Monoclinic Sr2GaTe4 from first principles

Sr2GaTe4 was derived from Ba2GaTe4 (P21/m) by replacing Ba by Sr.

Method
We optimised the atoms and lattice with plane-wave r2SCAN in VASP, keeping the symmetry. For comparison we relaxed it with PBEsol (GPAW) and the machine-learned potential PET-OMAD-S.

Computing times, on virtual CPUs of a shared Intel Xeon server
Method | k-points | One run
r2SCAN (VASP) | 5×5×4 | not given
r2SCAN (GPAW) | 5×5×4 | 19 min on 8 CPUs
PBEsol (GPAW) | 5×5×4 | 2.7 min on 6 CPUs
HSE06 (VASP) | 6×6×4 | not given
PET-OMAD-S | n/a | under 1 s on 1 CPU
One run is the wall time to compute the 14-atom cell from scratch, at fixed geometry with those k-points, plus any analysis of its bands, orbitals and charges, which differs between methods. HSE06 (VASP) takes its exact exchange from every second k-point along each axis.

The density of states is a broadened average over interpolated bands, and can be 20% or more from the value at the Fermi level itself.

Structure
Monoclinic, P21/m (No. 11), with a = 8.033 Å, b = 6.651 Å, c = 9.365 Å, β = 107.0°
Ga 2e (0.238, 1/4, 0.184)
Te 2e (0.085, 1/4, 0.901), 2e (0.083, 1/4, 0.390), 4f (0.497, 0.009, 0.747)
Sr 2e (0.239, 3/4, 0.437), 2e (0.757, 1/4, 0.066)

Stability
At 0 K, PET-OMAD-S finds it unstable, with imaginary vibration in a supercell of 56 atoms (down to 50i cm⁻¹).

Properties
Property | Method and value
Formation energy (eV/atom) | r2SCAN gives −1.237, PBEsol gives −1.036, PET-OMAD-S gives −1.046
Volume per atom (Å³) | r2SCAN gives 34.19, PBEsol gives 32.26, PET-OMAD-S gives 32.25
Bulk modulus (GPa) | PET-OMAD-S gives 28
Density of states within 0.4 eV of E_F (states/eV per atom) | r2SCAN gives 0.07, PBEsol gives 0.10

It has no band gap in r2SCAN, and the states at the Fermi level are mainly Te p. It has none in HSE06 either.